Crystal record: Sc3LaN (Pm-3m)

Sc3LaN was built from Sc3InN (Pm-3m) by replacing In by La.

Structure relaxed by LDA in the program Quantum ESPRESSO. Relaxed separately: the machine-learned potential PET-OMat-S.

Computing times, on virtual CPUs of a shared server
Method | k-points | One run
LDA (Quantum ESPRESSO) | 9×9×9 | 2.7 min on 1 CPU
revTPSS (VASP) | 9×9×9 | not given
PET-OMat-S | n/a | under 1 s on 1 CPU
One run is the wall time to compute the 5-atom cell from scratch, at fixed geometry with those k-points, plus any analysis of its bands, orbitals and charges, which differs between methods.

The density of states is a broadened average over interpolated bands, and can be 20% or more from the value at the Fermi level itself.

Property | LDA | PET-OMat-S
Formation energy (eV/atom) | −0.665 | −0.481
Volume per atom (Å³) | 18.73 | 20.43
Bulk modulus (GPa) | 86 | 64
Density of states at E_F (states/eV per atom) | 1.19 | n/a
Shear modulus (GPa) | 32 | 18

It has no band gap in LDA, and the states at the Fermi level are mainly Sc d and La d. PBE in the program GPAW has no result, as it didn't converge within the allowed steps.

At 0 K, PET-OMat-S finds no imaginary vibration in a supercell of 40 atoms.

The crystal is cubic (Pm-3m). Its primitive cell in fractional coordinates:
a, b, c = 4.541, 4.541, 4.541 Å; α, β, γ = 90°, 90°, 90°
N 0.5 0.5 0.5
Sc 0.5 0.5 0
Sc 0.5 0 0.5
Sc 0 0.5 0.5
La 0 0 0